Computed properties of CrV2NbN4 (R3m)

The starting structure is that of NbN (Fm-3m), with 1/2 of the Nb replaced by V and 1/4 of the Nb replaced by Cr in one ordered arrangement.

Method
We optimised the atoms and lattice with plane-wave r2SCAN in VASP, keeping the symmetry. For comparison we relaxed it with PBEsol (VASP) and the machine-learned potential MACE-MPA-0.

Computing times, on virtual CPUs of a shared Intel Xeon server
Method | k-points | One run
r2SCAN (VASP) | 14×14×14 | not given
PBEsol (VASP) | 14×14×14 | not given
OFR2 (VASP) | 14×14×14 | not given
RPA@PBEsol (VASP) | n/a | not given
MACE-MPA-0 | n/a | under 1 s on 1 CPU
PBEsol+DMFT (w2dynamics) | 14×14×14 | 23 min on 16 CPUs
One run is the wall time to compute the 8-atom cell from scratch, at fixed geometry with those k-points, plus any analysis of its bands, orbitals and charges, which differs between methods. The RPA's time for a cell covers about twenty starts of its program, on the primitive cell and several k-meshes, which count as one run. DMFT's k-points and times are for primitive cells, which can have fewer atoms, and one run covers its bands and all the iterations of its loop.

A machine-learned potential finds that this structure, once disturbed, distorts and gains at least 24 meV per atom. Under r2SCAN, the cell relaxed in another spin state than its last run found. The relaxed state has a net moment of 2.3 μB per cell, against 5.3, and lies 0.438 eV per cell lower. The last r2SCAN run on this cell left a force of 0.92 eV/Å and a stress of 1.3 GPa, so it isn't at rest in the electronic state that this run found. That state may be a false one, with values that are far off. r2SCAN tends to overstate a metal's moments. The density of states is a broadened average over interpolated bands, and can be 20% or more from the value at the Fermi level itself. The spins were started parallel, and another order may lie lower.

Structure
data_CrV2NbN4
_symmetry_space_group_name_H-M 'R3m'
_symmetry_Int_Tables_number 160
_cell_length_a 3.001
_cell_length_b 3.001
_cell_length_c 29.197
_cell_angle_alpha 90
_cell_angle_beta 90
_cell_angle_gamma 120
loop_
_atom_site_label
_atom_site_fract_x
_atom_site_fract_y
_atom_site_fract_z
N1 0 0 0.0001
N2 0 0 0.7456
N3 0 0 0.5038
N4 0 0 0.2515
V1 0 0 0.8781
V2 0 0 0.6247
Cr1 0 0 0.3709
Nb1 0 0 0.1253

Properties
Formation energy (eV/atom): r2SCAN gives −1.053, PBEsol gives −1.017, MACE-MPA-0 gives −0.867
Spin moment per atom (μB): r2SCAN gives 0.66, PBEsol gives 0.25
Volume per atom (Å³): r2SCAN gives 9.49, PBEsol gives 8.98, MACE-MPA-0 gives 9.13
Bulk modulus (GPa): MACE-MPA-0 gives 245
Density of states at E_F (states/eV per atom): r2SCAN gives 0.62, PBEsol gives 0.71

It has no band gap in r2SCAN. Dynamical mean-field theory (PBEsol+DMFT in w2dynamics; U = 5.7 eV and J = 0.7 eV on Cr d; U = 3.1 eV and J = 0.48 eV on Nb d; U = 5.8 eV and J = 0.64 eV on V d; a static U of 6 eV on N p) describes the paramagnet at 600 K. Such results depend on U and J, and some true Mott insulators stay metals. The paramagnet is a metal whose carriers scatter off the localised d electrons of Cr, so no mass enhancement is given. It has unscreened d moments of up to 2.5 μB.

Stability
At 0 K, MACE-MPA-0 finds it unstable, with imaginary vibration in a supercell of 32 atoms (down to 100i cm⁻¹). The RPA's numerical error is about 5 meV per atom in a crystal with a clear gap and 15 in one without (40 in a magnetic metal), or at times three times that, so it doesn't resolve smaller differences. Its formation energies count from magnetic elements whose own energies can be 0.1 to 0.2 eV per atom off. In RPA@PBEsol (VASP), at the r2SCAN geometry and so with some strain energy, this crystal's formation energy from the elements is −0.851 eV/atom.